Relaxed structures: Ag2PdO2

In Ag2PdO2, every Ag atom was replaced by Li or K. Each began in the structure of Ag2PdO2, and the atoms and the lattice relaxed within its symmetry.

Ag2PdO2 (Immm), relaxed in PW91 (VASP):
{"group": "Immm", "cell": {"a": 3.045, "b": 4.566, "c": 10.199}, "sites": [["Ag", "4i", 0, 0, 0.3593], ["O", "4j", 0, 0.5, 0.3636], ["Pd", "2a", 0, 0, 0]]}

Ag2PdO2 (Immm), relaxed in rSCAN (VASP):
{"group": "Immm", "cell": {"a": 3.011, "b": 4.55, "c": 9.915}, "sites": [["Ag", "4i", 0, 0, 0.3575], ["O", "4j", 0, 0.5, 0.3603], ["Pd", "2a", 0, 0, 0]]}

Li2PdO2 (Immm), relaxed in PBEsol (Quantum ESPRESSO):
{"group": "Immm", "cell": {"a": 2.997, "b": 3.76, "c": 9.097}, "sites": [["Li", "4i", 0, 0, 0.3031], ["O", "4j", 0, 0.5, 0.3488], ["Pd", "2a", 0, 0, 0]]}

Li2PdO2 (Immm), relaxed in rSCAN (VASP):
{"group": "Immm", "cell": {"a": 2.987, "b": 3.731, "c": 9.179}, "sites": [["Li", "4i", 0, 0, 0.2978], ["O", "4j", 0, 0.5, 0.3486], ["Pd", "2a", 0, 0, 0]]}

K2PdO2 (Immm), relaxed in PBEsol (Quantum ESPRESSO):
{"group": "Immm", "cell": {"a": 3.154, "b": 5.263, "c": 10.173}, "sites": [["K", "4i", 0, 0, 0.3286], ["O", "4j", 0, 0.5, 0.3711], ["Pd", "2a", 0, 0, 0]]}

K2PdO2 (Immm), relaxed in PW91 (VASP):
{"group": "Immm", "cell": {"a": 3.196, "b": 5.352, "c": 10.406}, "sites": [["K", "4i", 0, 0, 0.328], ["O", "4j", 0, 0.5, 0.3723], ["Pd", "2a", 0, 0, 0]]}

K2PdO2 (Immm), relaxed in rSCAN (VASP):
{"group": "Immm", "cell": {"a": 3.148, "b": 5.276, "c": 10.278}, "sites": [["K", "4i", 0, 0, 0.3291], ["O", "4j", 0, 0.5, 0.3712], ["Pd", "2a", 0, 0, 0]]}

K2PdO2 (Immm), held on the lattice of Ag2PdO2, relaxed in PBEsol (Quantum ESPRESSO):
{"group": "Immm", "cell": {"a": 2.984, "b": 4.505, "c": 9.911}, "sites": [["K", "4i", 0, 0, 0.3295], ["O", "4j", 0, 0.5, 0.3691], ["Pd", "2a", 0, 0, 0]]}

K2PdO2 (Immm), held on the lattice of Ag2PdO2, relaxed in rSCAN (VASP):
{"group": "Immm", "cell": {"a": 3.011, "b": 4.551, "c": 9.916}, "sites": [["K", "4i", 0, 0, 0.3303], ["O", "4j", 0, 0.5, 0.3695], ["Pd", "2a", 0, 0, 0]]}
